Relaxed structures: Al2SeS

One point defect at a time was put into Al2SeS: Al-on-S antisite; S-on-Al antisite (next to 1 Al and 3 Se); S interstitial. The perfect cell has 72 atoms. Its lattice was held, and the atoms relaxed.

A neutral Al-on-S antisite in Al2SeS (P-6m2), 72-atom cell, spin-polarized, relaxed in PBE+D3(BJ):
{"group": "P3m1", "cell": {"a": 10.912, "c": 16.044}, "sites": [["Al", "1a", 0, 0, 0.0788], ["Al", "1a", 0, 0, 0.9194], ["Al", "1b", "1/3", "2/3", 0.0787], ["Al", "1b", "1/3", "2/3", 0.4564], ["Al", "1b", "1/3", "2/3", 0.919], ["Al", "1c", "2/3", "1/3", 0.0785], ["Al", "1c", "2/3", "1/3", 0.9192], ["Al", "3d", 0.0682, 0.5341, 0.4221], ["Al", "3d", 0.0813, 0.5406, 0.5804], ["Al", "3d", 0.1133, 0.2266, 0.5783], ["Al", "3d", 0.1147, 0.2293, 0.418], ["Al", "3d", 0.4406, 0.2203, 0.4186], ["Al", "3d", 0.441, 0.2205, 0.5779], ["Al", "6e", 0.0004, 0.3337, 0.919], ["Al", "6e", 0.0004, 0.3338, 0.0789], ["S", "1a", 0, 0, 0.3613], ["S", "1a", 0, 0, 0.6371], ["S", "1b", "1/3", "2/3", 0.6121], ["S", "1c", "2/3", "1/3", 0.359], ["S", "1c", "2/3", "1/3", 0.6385], ["S", "6e", 0.3298, 0.0018, 0.6488], ["S", "6e", 0.3322, 0.0035, 0.3491], ["Se", "3d", 0.111, 0.2219, 0.8435], ["Se", "3d", 0.111, 0.2221, 0.1545], ["Se", "3d", 0.1116, 0.5558, 0.8428], ["Se", "3d", 0.1118, 0.5559, 0.1551], ["Se", "3d", 0.4445, 0.2222, 0.8437], ["Se", "3d", 0.4446, 0.2223, 0.1541]]}

A neutral S-on-Al antisite (next to 1 Al and 3 Se) in Al2SeS (P-6m2), 72-atom cell, spin-polarized, relaxed in PBE+D3(BJ):
72
Lattice="10.9124 0 0 -5.4562 9.4504 0 0 0 16.0435" pbc="T T T"
Al 7.183 0.003 1.131
Al 1.719 3.173 1.195
Al 5.436 3.168 1.163
Al 0.013 6.335 1.172
Al 3.627 6.255 1.24
Al 9.08 3.146 1.254
Al 7.16 6.303 1.332
Al 10.823 0.063 1.426
Al -2.05 9.34 1.641
Se 3.573 2.126 2.387
Se 7.225 2.084 2.398
Se -1.827 5.292 2.394
Se 1.779 5.25 2.45
Se 3.495 8.382 2.429
Se 5.377 5.176 2.538
Se -0.022 8.397 2.488
Se -0.037 2.177 2.576
Se -3.875 8.316 2.738
S -0.009 0.025 5.717
S 3.637 0.018 5.702
S 7.273 0.019 5.707
S -1.821 3.167 5.691
S 1.821 3.164 5.703
S 5.449 3.163 5.699
S -3.641 6.307 5.708
S -0.002 6.314 5.703
S 3.638 6.317 5.693
Al -0.004 2.128 6.732
Al 3.636 2.117 6.739
Al 7.274 2.124 6.723
Al -1.82 5.26 6.726
Al 1.823 5.266 6.724
Al 5.449 5.261 6.73
Al -3.639 8.414 6.721
Al -0.001 8.414 6.731
Al 3.633 8.411 6.727
Al 0.005 2.125 9.303
Al 3.64 2.114 9.313
Al 7.282 2.132 9.293
Al -1.818 5.262 9.295
Al 1.827 5.262 9.296
Al 5.455 5.266 9.304
Al -3.628 8.417 9.287
Al 0.002 8.417 9.304
Al 3.648 8.412 9.295
S 0.013 0.015 10.316
S 3.636 0.011 10.326
S 7.29 0.027 10.296
S -1.814 3.171 10.329
S 1.822 3.168 10.328
S 5.461 3.166 10.326
S -3.633 6.322 10.32
S 0.002 6.308 10.306
S 3.638 6.319 10.326
Se 0.247 8.349 13.173
Se 5.496 5.276 13.446
Se 3.679 1.993 13.544
Se 0.04 2.104 13.52
Se 7.343 2.141 13.505
Se 1.863 5.257 13.482
Se -1.811 5.323 13.638
Se 3.837 8.421 13.601
Se -3.377 8.558 14.008
Al 5.429 3.133 14.63
Al 1.813 9.423 14.59
Al 1.924 3.128 14.666
Al -1.763 3.165 14.741
Al 3.682 6.266 14.711
Al 0.078 6.478 14.655
Al 7.204 6.257 14.831
Al 0.028 0.137 14.931
S -1.793 8.494 15.628

A neutral S interstitial in Al2SeS (P-6m2), 72-atom cell, relaxed in PBE+D3(BJ):
{"group": "Pm", "cell": {"a": 10.912, "b": 16.044, "c": 10.912, "beta": 120.0}, "sites": [["Al", "2c", 0.0015, 0.0798, 0.3312], ["Al", "2c", 0.2196, 0.4201, 0.0965], ["Al", "2c", 0.2206, 0.4206, 0.4416], ["Al", "2c", 0.2249, 0.4192, 0.783], ["Al", "2c", 0.3295, 0.0796, 0.3325], ["Al", "2c", 0.3305, 0.0797, 0.9972], ["Al", "2c", 0.3307, 0.0798, 0.6604], ["Al", "2c", 0.5461, 0.3743, 0.1161], ["Al", "2c", 0.5514, 0.4199, 0.7732], ["Al", "2c", 0.5658, 0.4201, 0.4427], ["Al", "2c", 0.6648, 0.0797, 0.3314], ["Al", "2c", 0.6648, 0.0798, 0.9972], ["Al", "2c", 0.6675, 0.08, 0.6666], ["Al", "2c", 0.8793, 0.4192, 0.4374], ["Al", "2c", 0.8835, 0.42, 0.7787], ["Al", "2c", 0.8891, 0.42, 0.1109], ["Al", "2c", 0.9953, 0.08, 0.9944], ["Al", "2c", 0.9962, 0.0795, 0.6658], ["S", "1b", 0.4996, 0.5, 0.1628], ["S", "2c", 0.3123, 0.3349, 0.9852], ["S", "2c", 0.33, 0.3564, 0.6638], ["S", "2c", 0.3352, 0.3648, 0.3271], ["S", "2c", 0.6633, 0.3541, 0.6662], ["S", "2c", 0.6653, 0.3548, 0.9969], ["S", "2c", 0.677, 0.3349, 0.3499], ["S", "2c", 0.996, 0.3542, 0.9989], ["S", "2c", 0.9974, 0.3618, 0.6648], ["S", "2c", 0.9984, 0.3564, 0.3323], ["Se", "2c", 0.2193, 0.1538, 0.1092], ["Se", "2c", 0.2197, 0.1533, 0.7735], ["Se", "2c", 0.2203, 0.1588, 0.4416], ["Se", "2c", 0.5528, 0.1539, 0.4427], ["Se", "2c", 0.5532, 0.1553, 0.7752], ["Se", "2c", 0.5534, 0.1555, 0.1086], ["Se", "2c", 0.8868, 0.1553, 0.1087], ["Se", "2c", 0.8869, 0.1585, 0.7751], ["Se", "2c", 0.8885, 0.1533, 0.4422]]}
